Orthorhombic CdAlF5 from first principles

CdAlF5 was derived from CuAlF5 (Immm) by replacing Cu by Cd.

VASP relaxed the cell in r2SCAN, with PBE PAW potentials (F, Al, Cd), a 520 eV cutoff, Gaussian smearing of 0.1 eV. That geometry also served for the hybrid HSE06 (VASP). A copy was also relaxed with PBEsol (GPAW) and the machine-learned potential SevenNet-l3i5.

Computing times, on virtual CPUs of a shared Intel Xeon server
Method | k-points | One run
r2SCAN (VASP) | 11×11×11 | not given
PBEsol (GPAW) | 11×11×11 | 3 min on 6 CPUs
TM (VASP) | 11×11×11 | not given
rSCAN (VASP) | 11×11×11 | not given
HSE06 (VASP) | 6×6×6 | not given
HSE06+BSE (VASP) | 7×7×7 | not given
SevenNet-l3i5 | n/a | under 1 s on 1 CPU
One run is the wall time to compute the 7-atom cell from scratch, at fixed geometry with those k-points, plus any analysis of its bands, orbitals and charges, which differs between methods. The time of a method with +BSE in its name includes its semilocal bands and screening, but not the run whose gap it borrows.

Optical values are for the mean permittivity over polarisations, from direct transitions, broadened by 0.1 eV or more, and lack excitons, local fields and phonons. They have a k-mesh of their own (18×18×18), which can leave them a few per cent off. For HSE06 they come from the transitions of r2SCAN, all moved by the difference between the direct gaps, which can jump by a few tenths of an eV where that gap changes its k-point or its bands. The onset of absorption is not the band gap. In tests on known crystals, it was typically 23% too low in PBEsol and 8% too low in r2SCAN, but 9% too high with the hybrid HSE06. In tests on transparent crystals, the index at 589 nm was typically 11% too high in PBEsol and 6% too high in r2SCAN, and 3 or 4% off with the hybrid HSE06. In tests on known crystals, the index and extinction at 193 nm were typically 0.1 off, and at times 0.6. A method whose gap is too narrow can find absorption in a crystal that is really transparent at that wavelength.

Orthorhombic, Immm (No. 71), with a = 3.644 Å, b = 6.409 Å, c = 7.855 Å
F 2d (0, 1/2, 0), 4h (1/2, 0.216, 0), 4i (0, 0, 0.275)
Al 2c (0, 0, 1/2)
Cd 2a (0, 0, 0)

Al has 6 F at 1.77 to 1.82 Å; Cd has 6 F at 2.16 to 2.29 Å.

At 0 K, SevenNet-l3i5 finds a vibration that is very soft or unstable.

Property | r2SCAN | HSE06 | PBEsol | SevenNet-l3i5
Band gap (eV) | 5.56 | 7.11 | 4.67 | n/a
Formation energy (eV/atom) | −3.267 | n/a | −2.913 | −3.004
Volume per atom (Å³) | 13.11 | n/a | 13.19 | 13.67
Onset of strong absorption (10 per μm), in eV | 6.98 | 8.30 | 6.12 | n/a
Reflectance at 589 nm (%) | 2.9 | 2.5 | 3.6 | n/a
Refractive index at 589 nm | 1.41 | 1.37 | 1.47 | n/a
Extinction coefficient at 193 nm | 0.07 | 0.00 | 0.21 | n/a
Harmonic-mean electron mass (m_e) | 0.570 | n/a | n/a | n/a

In r2SCAN the gap is indirect; the valence edge is mainly F p; the conduction edge is mainly Cd s and F s. Excitons were added by the Bethe-Salpeter equation (HSE06+BSE, in VASP), on r2SCAN bands moved rigidly to the gap of HSE06. In tests, such excitons' binding energies lay 10 to 90% above those of published calculations. The ions are held still. In a polar crystal their screening weakens the real binding, at times severalfold if it is well under 1 eV. The equation's k-mesh and limited bands can put its refractive index 5% off, or 10% near the absorption edge. HSE06's gap is often 1 to 3 eV too narrow in a wide-gap crystal, and about 1 eV in a thin film, which puts the excitons too low by as much, and an index up to 15% too high. In HSE06+BSE, the lowest direct exciton's binding energy is 1.84 eV, the lowest bright exciton's energy is 5.74 eV, the onset of strong absorption is 5.60 eV and the mean refractive index at 589 nm is 1.46. The binding energy counts from the smallest direct gap, and that exciton is dark or weak.